Relaxed structures: Co4B6O13

In Co4B6O13, one Co atom in 8 was replaced by Fe, Cu or Bi. All runs used one cell of 46 atoms, in which the atoms and the lattice relaxed.

Fe substituting for Co in Co4B6O13 (I-43m), 1 in 8, spin-polarized, not the ground state, relaxed in r2SCAN:
{"group": "R3m", "cell": {"a": 10.566, "c": 12.944}, "sites": [["B", "18c", 0.083, 0.4163, 0.9169], ["B", "18c", 0.0834, 0.4167, 0.4168], ["Co", "3a", 0, 0, 0.6528], ["Co", "9b", 0.2036, 0.1018, 0.4493], ["Co", "9b", 0.2039, 0.1019, 0.949], ["Fe", "3a", 0, 0, 0.1503], ["O", "3a", 0, 0, 0.5001], ["O", "3a", 0, 0, 0.9972], ["O", "9b", 0.0378, 0.5189, 0.3785], ["O", "9b", 0.0382, 0.5191, 0.8782], ["O", "9b", 0.1836, 0.0918, 0.7325], ["O", "9b", 0.1843, 0.0921, 0.2327], ["O", "18c", 0.0559, 0.3874, 0.0281], ["O", "18c", 0.0559, 0.387, 0.528]]}

Fe substituting for Co in Co4B6O13 (I-43m), 1 in 8, spin-polarized, not the ground state, relaxed in PBEsol:
{"group": "R3m", "cell": {"a": 10.524, "c": 12.882}, "sites": [["B", "18c", 0.0001, 0.2509, 0.2501], ["B", "18c", 0.0836, 0.4168, 0.4168], ["Co", "3a", 0, 0, 0.6506], ["Co", "9b", 0.2006, 0.1003, 0.4498], ["Co", "9b", 0.201, 0.1005, 0.9503], ["Fe", "3a", 0, 0, 0.15], ["O", "3a", 0, 0, 0.5], ["O", "3a", 0, 0, 0.9982], ["O", "9b", 0.0361, 0.518, 0.3782], ["O", "9b", 0.0369, 0.5184, 0.8772], ["O", "9b", 0.1822, 0.0911, 0.7314], ["O", "9b", 0.1835, 0.0918, 0.2312], ["O", "18c", 0.0574, 0.3887, 0.0288], ["O", "18c", 0.0577, 0.3879, 0.5289]]}

Fe substituting for Co in Co4B6O13 (I-43m), 1 in 8, spin-polarized, not the ground state, relaxed in r2SCAN+rVV10:
{"group": "R3m", "cell": {"a": 10.544, "c": 12.915}, "sites": [["B", "18c", 0.083, 0.4163, 0.9169], ["B", "18c", 0.0834, 0.4167, 0.4168], ["Co", "3a", 0, 0, 0.6524], ["Co", "9b", 0.2031, 0.1015, 0.4494], ["Co", "9b", 0.2034, 0.1017, 0.9492], ["Fe", "3a", 0, 0, 0.15], ["O", "3a", 0, 0, 0.5001], ["O", "3a", 0, 0, 0.9971], ["O", "9b", 0.0375, 0.5188, 0.3784], ["O", "9b", 0.0379, 0.519, 0.878], ["O", "9b", 0.1833, 0.0916, 0.7323], ["O", "9b", 0.184, 0.092, 0.2325], ["O", "18c", 0.0562, 0.3876, 0.0283], ["O", "18c", 0.0562, 0.3872, 0.5282]]}

Cu substituting for Co in Co4B6O13 (I-43m), 1 in 8, spin-polarized, not the ground state, relaxed in r2SCAN:
{"group": "R3m", "cell": {"a": 10.549, "c": 12.927}, "sites": [["B", "18c", 0.083, 0.4162, 0.4169], ["B", "18c", 0.085, 0.4179, 0.917], ["Co", "3a", 0, 0, 0.6528], ["Co", "9b", 0.2035, 0.1018, 0.4499], ["Co", "9b", 0.2046, 0.1023, 0.9482], ["Cu", "3a", 0, 0, 0.1421], ["O", "3a", 0, 0, 0.5005], ["O", "3a", 0, 0, 0.9944], ["O", "9b", 0.0362, 0.5181, 0.8798], ["O", "9b", 0.0371, 0.5186, 0.3784], ["O", "9b", 0.1835, 0.0917, 0.7328], ["O", "9b", 0.1835, 0.0918, 0.2323], ["O", "18c", 0.0563, 0.3877, 0.5285], ["O", "18c", 0.0563, 0.387, 0.0287]]}

Cu substituting for Co in Co4B6O13 (I-43m), 1 in 8, spin-polarized, not the ground state, relaxed in PBEsol:
{"group": "R3m", "cell": {"a": 10.503, "c": 12.876}, "sites": [["B", "18c", 0.083, 0.4162, 0.4172], ["B", "18c", 0.0858, 0.4182, 0.9169], ["Co", "3a", 0, 0, 0.6517], ["Co", "9b", 0.202, 0.101, 0.4504], ["Co", "9b", 0.2023, 0.1012, 0.95], ["Cu", "3a", 0, 0, 0.1362], ["O", "3a", 0, 0, 0.5007], ["O", "3a", 0, 0, 0.989], ["O", "9b", 0.0339, 0.5169, 0.8797], ["O", "9b", 0.0361, 0.518, 0.3779], ["O", "9b", 0.1816, 0.0908, 0.2318], ["O", "9b", 0.1824, 0.0912, 0.7316], ["O", "18c", 0.0576, 0.3887, 0.5293], ["O", "18c", 0.058, 0.3883, 0.0296]]}

Cu substituting for Co in Co4B6O13 (I-43m), 1 in 8, spin-polarized, not the ground state, relaxed in r2SCAN+rVV10:
{"group": "R3m", "cell": {"a": 10.527, "c": 12.899}, "sites": [["B", "18c", 0.083, 0.4162, 0.4169], ["B", "18c", 0.0851, 0.418, 0.917], ["Co", "3a", 0, 0, 0.6525], ["Co", "9b", 0.2031, 0.1015, 0.45], ["Co", "9b", 0.2042, 0.1021, 0.9483], ["Cu", "3a", 0, 0, 0.1415], ["O", "3a", 0, 0, 0.5005], ["O", "3a", 0, 0, 0.9942], ["O", "9b", 0.0358, 0.5179, 0.8798], ["O", "9b", 0.0368, 0.5184, 0.3782], ["O", "9b", 0.1831, 0.0916, 0.2321], ["O", "9b", 0.1832, 0.0916, 0.7327], ["O", "18c", 0.0565, 0.3879, 0.5286], ["O", "18c", 0.0566, 0.3872, 0.0288]]}

Bi substituting for Co in Co4B6O13 (I-43m), 1 in 8, spin-polarized, not the ground state, relaxed in r2SCAN:
{"group": "R3m", "cell": {"a": 10.599, "c": 13.027}, "sites": [["B", "18c", 0.0002, 0.2507, 0.7518], ["B", "18c", 0.0002, 0.251, 0.2532], ["Bi", "3a", 0, 0, 0.1211], ["Co", "3a", 0, 0, 0.6569], ["Co", "9b", 0.2034, 0.1017, 0.4516], ["Co", "9b", 0.2049, 0.1024, 0.9473], ["O", "3a", 0, 0, 0.5037], ["O", "3a", 0, 0, 0.9358], ["O", "9b", 0.0373, 0.5186, 0.3796], ["O", "9b", 0.0399, 0.5199, 0.8805], ["O", "9b", 0.1843, 0.0921, 0.239], ["O", "9b", 0.1854, 0.0927, 0.7343], ["O", "18c", 0.0533, 0.3849, 0.5291], ["O", "18c", 0.0557, 0.387, 0.0301]]}

Bi substituting for Co in Co4B6O13 (I-43m), 1 in 8, spin-polarized, not the ground state, relaxed in PBEsol:
{"group": "R3m", "cell": {"a": 10.554, "c": 12.966}, "sites": [["B", "18c", 0.0001, 0.251, 0.2532], ["B", "18c", 0.0001, 0.2506, 0.752], ["Bi", "3a", 0, 0, 0.1187], ["Co", "3a", 0, 0, 0.6547], ["Co", "9b", 0.2005, 0.1002, 0.4522], ["Co", "9b", 0.2023, 0.1012, 0.9488], ["O", "3a", 0, 0, 0.504], ["O", "3a", 0, 0, 0.9331], ["O", "9b", 0.0351, 0.5175, 0.3793], ["O", "9b", 0.0388, 0.5194, 0.8794], ["O", "9b", 0.1838, 0.0919, 0.7333], ["O", "9b", 0.1839, 0.0919, 0.238], ["O", "18c", 0.0551, 0.3861, 0.53], ["O", "18c", 0.057, 0.3881, 0.0309]]}

Bi substituting for Co in Co4B6O13 (I-43m), 1 in 8, spin-polarized, not the ground state, relaxed in r2SCAN+rVV10:
{"group": "R3m", "cell": {"a": 10.573, "c": 12.993}, "sites": [["B", "18c", 0.0001, 0.2507, 0.7519], ["B", "18c", 0.0002, 0.2508, 0.2533], ["Bi", "3a", 0, 0, 0.1197], ["Co", "3a", 0, 0, 0.6567], ["Co", "9b", 0.2029, 0.1015, 0.4519], ["Co", "9b", 0.2044, 0.1022, 0.9477], ["O", "3a", 0, 0, 0.5038], ["O", "3a", 0, 0, 0.9334], ["O", "9b", 0.037, 0.5185, 0.3794], ["O", "9b", 0.0393, 0.5197, 0.8805], ["O", "9b", 0.1835, 0.0918, 0.2388], ["O", "9b", 0.1852, 0.0926, 0.7341], ["O", "18c", 0.0536, 0.3853, 0.5293], ["O", "18c", 0.0561, 0.3873, 0.0304]]}
